Relaxed structures: TiSn3SSe7

Hydrostatic pressure was applied to TiSn3SSe7. The atoms and the lattice relaxed at each pressure.

TiSn3SSe7 (P3m1), relaxed in r2SCAN+D3(BJ) (our DFT code):
{"group": "P3m1", "cell": {"a": 3.743, "c": 24.571}, "sites": [["S", "1a", 0, 0, 0.4318], ["Se", "1a", 0, 0, 0.1949], ["Se", "1a", 0, 0, 0.6831], ["Se", "1a", 0, 0, 0.9408], ["Se", "1c", "2/3", "1/3", 0.071], ["Se", "1c", "2/3", "1/3", 0.3116], ["Se", "1c", "2/3", "1/3", 0.5553], ["Se", "1c", "2/3", "1/3", 0.8134], ["Sn", "1b", "1/3", "2/3", 0.006], ["Sn", "1b", "1/3", "2/3", 0.4905], ["Sn", "1b", "1/3", "2/3", 0.7483], ["Ti", "1b", "1/3", "2/3", 0.2533]]}

TiSn3SSe7 (P3m1), relaxed in HSE06+D3(BJ) (our DFT code):
{"group": "P3m1", "cell": {"a": 3.696, "c": 23.633}, "sites": [["S", "1a", 0, 0, 0.4304], ["Se", "1a", 0, 0, 0.1923], ["Se", "1a", 0, 0, 0.681], ["Se", "1a", 0, 0, 0.938], ["Se", "1c", "2/3", "1/3", 0.0728], ["Se", "1c", "2/3", "1/3", 0.3137], ["Se", "1c", "2/3", "1/3", 0.5581], ["Se", "1c", "2/3", "1/3", 0.8158], ["Sn", "1b", "1/3", "2/3", 0.0055], ["Sn", "1b", "1/3", "2/3", 0.4909], ["Sn", "1b", "1/3", "2/3", 0.7484], ["Ti", "1b", "1/3", "2/3", 0.2531]]}

TiSn3SSe7 (P3m1), relaxed in LDA (CP2K):
{"group": "P3m1", "cell": {"a": 3.711, "c": 23.357}, "sites": [["S", "1a", 0, 0, 0.4259], ["Se", "1a", 0, 0, 0.1931], ["Se", "1a", 0, 0, 0.6797], ["Se", "1a", 0, 0, 0.9395], ["Se", "1c", "2/3", "1/3", 0.0763], ["Se", "1c", "2/3", "1/3", 0.3149], ["Se", "1c", "2/3", "1/3", 0.556], ["Se", "1c", "2/3", "1/3", 0.8165], ["Sn", "1b", "1/3", "2/3", 0.0079], ["Sn", "1b", "1/3", "2/3", 0.488], ["Sn", "1b", "1/3", "2/3", 0.7481], ["Ti", "1b", "1/3", "2/3", 0.2541]]}

TiSn3SSe7 (P3m1), at 1 GPa, relaxed in r2SCAN+D3(BJ) (our DFT code):
{"group": "P3m1", "cell": {"a": 3.727, "c": 24.0}, "sites": [["S", "1a", 0, 0, 0.4306], ["Se", "1a", 0, 0, 0.1935], ["Se", "1a", 0, 0, 0.6815], ["Se", "1a", 0, 0, 0.939], ["Se", "1c", "2/3", "1/3", 0.0723], ["Se", "1c", "2/3", "1/3", 0.3131], ["Se", "1c", "2/3", "1/3", 0.557], ["Se", "1c", "2/3", "1/3", 0.8149], ["Sn", "1b", "1/3", "2/3", 0.0057], ["Sn", "1b", "1/3", "2/3", 0.4906], ["Sn", "1b", "1/3", "2/3", 0.7482], ["Ti", "1b", "1/3", "2/3", 0.2534]]}

TiSn3SSe7 (P3m1), at 1 GPa, relaxed in rVV10 (our DFT code):
{"group": "P3m1", "cell": {"a": 3.813, "c": 23.667}, "sites": [["S", "1a", 0, 0, 0.4281], ["Se", "1a", 0, 0, 0.1926], ["Se", "1a", 0, 0, 0.6786], ["Se", "1a", 0, 0, 0.9363], ["Se", "1c", "2/3", "1/3", 0.075], ["Se", "1c", "2/3", "1/3", 0.3145], ["Se", "1c", "2/3", "1/3", 0.5594], ["Se", "1c", "2/3", "1/3", 0.8174], ["Sn", "1b", "1/3", "2/3", 0.0057], ["Sn", "1b", "1/3", "2/3", 0.4904], ["Sn", "1b", "1/3", "2/3", 0.7481], ["Ti", "1b", "1/3", "2/3", 0.2538]]}

TiSn3SSe7 (P3m1), at 1 GPa, relaxed in HSE06+D3(BJ) (our DFT code):
{"group": "P3m1", "cell": {"a": 3.681, "c": 23.248}, "sites": [["S", "1a", 0, 0, 0.4294], ["Se", "1a", 0, 0, 0.1914], ["Se", "1a", 0, 0, 0.6798], ["Se", "1a", 0, 0, 0.9368], ["Se", "1c", "2/3", "1/3", 0.0738], ["Se", "1c", "2/3", "1/3", 0.3149], ["Se", "1c", "2/3", "1/3", 0.5593], ["Se", "1c", "2/3", "1/3", 0.8169], ["Sn", "1b", "1/3", "2/3", 0.0054], ["Sn", "1b", "1/3", "2/3", 0.491], ["Sn", "1b", "1/3", "2/3", 0.7483], ["Ti", "1b", "1/3", "2/3", 0.2532]]}

TiSn3SSe7 (P3m1), at 1 GPa, relaxed in LDA (CP2K):
{"group": "P3m1", "cell": {"a": 3.698, "c": 22.868}, "sites": [["S", "1a", 0, 0, 0.4253], ["Se", "1a", 0, 0, 0.1916], ["Se", "1a", 0, 0, 0.6782], ["Se", "1a", 0, 0, 0.9374], ["Se", "1c", "2/3", "1/3", 0.0771], ["Se", "1c", "2/3", "1/3", 0.316], ["Se", "1c", "2/3", "1/3", 0.5581], ["Se", "1c", "2/3", "1/3", 0.818], ["Sn", "1b", "1/3", "2/3", 0.0073], ["Sn", "1b", "1/3", "2/3", 0.4887], ["Sn", "1b", "1/3", "2/3", 0.7481], ["Ti", "1b", "1/3", "2/3", 0.2539]]}

TiSn3SSe7 (P3m1), at 2 GPa, relaxed in r2SCAN+D3(BJ) (our DFT code):
{"group": "P3m1", "cell": {"a": 3.713, "c": 23.599}, "sites": [["S", "1a", 0, 0, 0.4296], ["Se", "1a", 0, 0, 0.1926], ["Se", "1a", 0, 0, 0.6804], ["Se", "1a", 0, 0, 0.9377], ["Se", "1c", "2/3", "1/3", 0.0733], ["Se", "1c", "2/3", "1/3", 0.3142], ["Se", "1c", "2/3", "1/3", 0.5582], ["Se", "1c", "2/3", "1/3", 0.8159], ["Sn", "1b", "1/3", "2/3", 0.0056], ["Sn", "1b", "1/3", "2/3", 0.4907], ["Sn", "1b", "1/3", "2/3", 0.7482], ["Ti", "1b", "1/3", "2/3", 0.2535]]}

TiSn3SSe7 (P3m1), at 2 GPa, relaxed in rVV10 (our DFT code):
{"group": "P3m1", "cell": {"a": 3.797, "c": 23.309}, "sites": [["S", "1a", 0, 0, 0.4271], ["Se", "1a", 0, 0, 0.1917], ["Se", "1a", 0, 0, 0.6776], ["Se", "1a", 0, 0, 0.9353], ["Se", "1c", "2/3", "1/3", 0.076], ["Se", "1c", "2/3", "1/3", 0.3155], ["Se", "1c", "2/3", "1/3", 0.5604], ["Se", "1c", "2/3", "1/3", 0.8185], ["Sn", "1b", "1/3", "2/3", 0.0057], ["Sn", "1b", "1/3", "2/3", 0.4903], ["Sn", "1b", "1/3", "2/3", 0.7481], ["Ti", "1b", "1/3", "2/3", 0.2538]]}

TiSn3SSe7 (P3m1), at 2 GPa, relaxed in SCAN+rVV10 (VASP):
{"group": "P3m1", "cell": {"a": 3.719, "c": 23.613}, "sites": [["S", "1a", 0, 0, 0.4304], ["Se", "1a", 0, 0, 0.1917], ["Se", "1a", 0, 0, 0.6814], ["Se", "1a", 0, 0, 0.9364], ["Se", "1c", "2/3", "1/3", 0.0721], ["Se", "1c", "2/3", "1/3", 0.3134], ["Se", "1c", "2/3", "1/3", 0.5592], ["Se", "1c", "2/3", "1/3", 0.8172], ["Sn", "1b", "1/3", "2/3", 0.0043], ["Sn", "1b", "1/3", "2/3", 0.4917], ["Sn", "1b", "1/3", "2/3", 0.7495], ["Ti", "1b", "1/3", "2/3", 0.2527]]}

TiSn3SSe7 (P3m1), at 2 GPa, relaxed in HSE06+D3(BJ) (our DFT code):
{"group": "P3m1", "cell": {"a": 3.667, "c": 22.953}, "sites": [["S", "1a", 0, 0, 0.4286], ["Se", "1a", 0, 0, 0.1907], ["Se", "1a", 0, 0, 0.6788], ["Se", "1a", 0, 0, 0.9358], ["Se", "1c", "2/3", "1/3", 0.0746], ["Se", "1c", "2/3", "1/3", 0.3158], ["Se", "1c", "2/3", "1/3", 0.5602], ["Se", "1c", "2/3", "1/3", 0.8177], ["Sn", "1b", "1/3", "2/3", 0.0053], ["Sn", "1b", "1/3", "2/3", 0.491], ["Sn", "1b", "1/3", "2/3", 0.7483], ["Ti", "1b", "1/3", "2/3", 0.2534]]}

TiSn3SSe7 (P3m1), at 2 GPa, relaxed in LDA (CP2K):
{"group": "P3m1", "cell": {"a": 3.686, "c": 22.524}, "sites": [["S", "1a", 0, 0, 0.4249], ["Se", "1a", 0, 0, 0.1906], ["Se", "1a", 0, 0, 0.6772], ["Se", "1a", 0, 0, 0.936], ["Se", "1c", "2/3", "1/3", 0.0778], ["Se", "1c", "2/3", "1/3", 0.3169], ["Se", "1c", "2/3", "1/3", 0.5596], ["Se", "1c", "2/3", "1/3", 0.819], ["Sn", "1b", "1/3", "2/3", 0.007], ["Sn", "1b", "1/3", "2/3", 0.4891], ["Sn", "1b", "1/3", "2/3", 0.7481], ["Ti", "1b", "1/3", "2/3", 0.2539]]}

TiSn3SSe7 (P3m1), at 3 GPa, relaxed in r2SCAN+D3(BJ) (our DFT code):
{"group": "P3m1", "cell": {"a": 3.699, "c": 23.288}, "sites": [["S", "1a", 0, 0, 0.4289], ["Se", "1a", 0, 0, 0.1918], ["Se", "1a", 0, 0, 0.6794], ["Se", "1a", 0, 0, 0.9368], ["Se", "1c", "2/3", "1/3", 0.0741], ["Se", "1c", "2/3", "1/3", 0.3151], ["Se", "1c", "2/3", "1/3", 0.5592], ["Se", "1c", "2/3", "1/3", 0.8168], ["Sn", "1b", "1/3", "2/3", 0.0055], ["Sn", "1b", "1/3", "2/3", 0.4907], ["Sn", "1b", "1/3", "2/3", 0.7482], ["Ti", "1b", "1/3", "2/3", 0.2536]]}

TiSn3SSe7 (P3m1), at 3 GPa, relaxed in rVV10 (our DFT code):
{"group": "P3m1", "cell": {"a": 3.782, "c": 23.044}, "sites": [["S", "1a", 0, 0, 0.4266], ["Se", "1a", 0, 0, 0.1911], ["Se", "1a", 0, 0, 0.6768], ["Se", "1a", 0, 0, 0.9343], ["Se", "1c", "2/3", "1/3", 0.0766], ["Se", "1c", "2/3", "1/3", 0.3162], ["Se", "1c", "2/3", "1/3", 0.5613], ["Se", "1c", "2/3", "1/3", 0.8192], ["Sn", "1b", "1/3", "2/3", 0.0056], ["Sn", "1b", "1/3", "2/3", 0.4904], ["Sn", "1b", "1/3", "2/3", 0.748], ["Ti", "1b", "1/3", "2/3", 0.2539]]}

TiSn3SSe7 (P3m1), at 3 GPa, relaxed in HSE06+D3(BJ) (our DFT code):
{"group": "P3m1", "cell": {"a": 3.654, "c": 22.715}, "sites": [["S", "1a", 0, 0, 0.4279], ["Se", "1a", 0, 0, 0.1901], ["Se", "1a", 0, 0, 0.678], ["Se", "1a", 0, 0, 0.935], ["Se", "1c", "2/3", "1/3", 0.0752], ["Se", "1c", "2/3", "1/3", 0.3165], ["Se", "1c", "2/3", "1/3", 0.5609], ["Se", "1c", "2/3", "1/3", 0.8184], ["Sn", "1b", "1/3", "2/3", 0.0052], ["Sn", "1b", "1/3", "2/3", 0.491], ["Sn", "1b", "1/3", "2/3", 0.7483], ["Ti", "1b", "1/3", "2/3", 0.2534]]}

TiSn3SSe7 (P3m1), at 3 GPa, relaxed in LDA (CP2K):
{"group": "P3m1", "cell": {"a": 3.674, "c": 22.263}, "sites": [["S", "1a", 0, 0, 0.4245], ["Se", "1a", 0, 0, 0.1899], ["Se", "1a", 0, 0, 0.6763], ["Se", "1a", 0, 0, 0.9348], ["Se", "1c", "2/3", "1/3", 0.0782], ["Se", "1c", "2/3", "1/3", 0.3176], ["Se", "1c", "2/3", "1/3", 0.5608], ["Se", "1c", "2/3", "1/3", 0.8198], ["Sn", "1b", "1/3", "2/3", 0.0067], ["Sn", "1b", "1/3", "2/3", 0.4894], ["Sn", "1b", "1/3", "2/3", 0.7481], ["Ti", "1b", "1/3", "2/3", 0.2539]]}

TiSn3SSe7 (P3m1), at 4 GPa, relaxed in r2SCAN+D3(BJ) (our DFT code):
{"group": "P3m1", "cell": {"a": 3.686, "c": 23.033}, "sites": [["S", "1a", 0, 0, 0.4282], ["Se", "1a", 0, 0, 0.1912], ["Se", "1a", 0, 0, 0.6787], ["Se", "1a", 0, 0, 0.9359], ["Se", "1c", "2/3", "1/3", 0.0747], ["Se", "1c", "2/3", "1/3", 0.3158], ["Se", "1c", "2/3", "1/3", 0.56], ["Se", "1c", "2/3", "1/3", 0.8175], ["Sn", "1b", "1/3", "2/3", 0.0054], ["Sn", "1b", "1/3", "2/3", 0.4908], ["Sn", "1b", "1/3", "2/3", 0.7481], ["Ti", "1b", "1/3", "2/3", 0.2536]]}

TiSn3SSe7 (P3m1), at 4 GPa, relaxed in rVV10 (our DFT code):
{"group": "P3m1", "cell": {"a": 3.767, "c": 22.817}, "sites": [["S", "1a", 0, 0, 0.426], ["Se", "1a", 0, 0, 0.1905], ["Se", "1a", 0, 0, 0.6761], ["Se", "1a", 0, 0, 0.9336], ["Se", "1c", "2/3", "1/3", 0.0772], ["Se", "1c", "2/3", "1/3", 0.3169], ["Se", "1c", "2/3", "1/3", 0.562], ["Se", "1c", "2/3", "1/3", 0.8199], ["Sn", "1b", "1/3", "2/3", 0.0055], ["Sn", "1b", "1/3", "2/3", 0.4904], ["Sn", "1b", "1/3", "2/3", 0.748], ["Ti", "1b", "1/3", "2/3", 0.2539]]}

TiSn3SSe7 (P3m1), at 4 GPa, relaxed in SCAN+rVV10 (VASP):
{"group": "P3m1", "cell": {"a": 3.692, "c": 23.092}, "sites": [["S", "1a", 0, 0, 0.4296], ["Se", "1a", 0, 0, 0.1913], ["Se", "1a", 0, 0, 0.6782], ["Se", "1a", 0, 0, 0.9351], ["Se", "1c", "2/3", "1/3", 0.074], ["Se", "1c", "2/3", "1/3", 0.3158], ["Se", "1c", "2/3", "1/3", 0.5611], ["Se", "1c", "2/3", "1/3", 0.817], ["Sn", "1b", "1/3", "2/3", 0.0047], ["Sn", "1b", "1/3", "2/3", 0.492], ["Sn", "1b", "1/3", "2/3", 0.7476], ["Ti", "1b", "1/3", "2/3", 0.2537]]}

TiSn3SSe7 (P3m1), at 4 GPa, relaxed in HSE06+D3(BJ) (our DFT code):
{"group": "P3m1", "cell": {"a": 3.641, "c": 22.53}, "sites": [["S", "1a", 0, 0, 0.4274], ["Se", "1a", 0, 0, 0.1896], ["Se", "1a", 0, 0, 0.6774], ["Se", "1a", 0, 0, 0.9343], ["Se", "1c", "2/3", "1/3", 0.0758], ["Se", "1c", "2/3", "1/3", 0.317], ["Se", "1c", "2/3", "1/3", 0.5615], ["Se", "1c", "2/3", "1/3", 0.819], ["Sn", "1b", "1/3", "2/3", 0.0052], ["Sn", "1b", "1/3", "2/3", 0.491], ["Sn", "1b", "1/3", "2/3", 0.7482], ["Ti", "1b", "1/3", "2/3", 0.2535]]}

TiSn3SSe7 (P3m1), at 4 GPa, relaxed in LDA (CP2K):
{"group": "P3m1", "cell": {"a": 3.663, "c": 22.053}, "sites": [["S", "1a", 0, 0, 0.4242], ["Se", "1a", 0, 0, 0.1893], ["Se", "1a", 0, 0, 0.6756], ["Se", "1a", 0, 0, 0.9339], ["Se", "1c", "2/3", "1/3", 0.0786], ["Se", "1c", "2/3", "1/3", 0.3182], ["Se", "1c", "2/3", "1/3", 0.5617], ["Se", "1c", "2/3", "1/3", 0.8205], ["Sn", "1b", "1/3", "2/3", 0.0064], ["Sn", "1b", "1/3", "2/3", 0.4896], ["Sn", "1b", "1/3", "2/3", 0.7481], ["Ti", "1b", "1/3", "2/3", 0.2539]]}
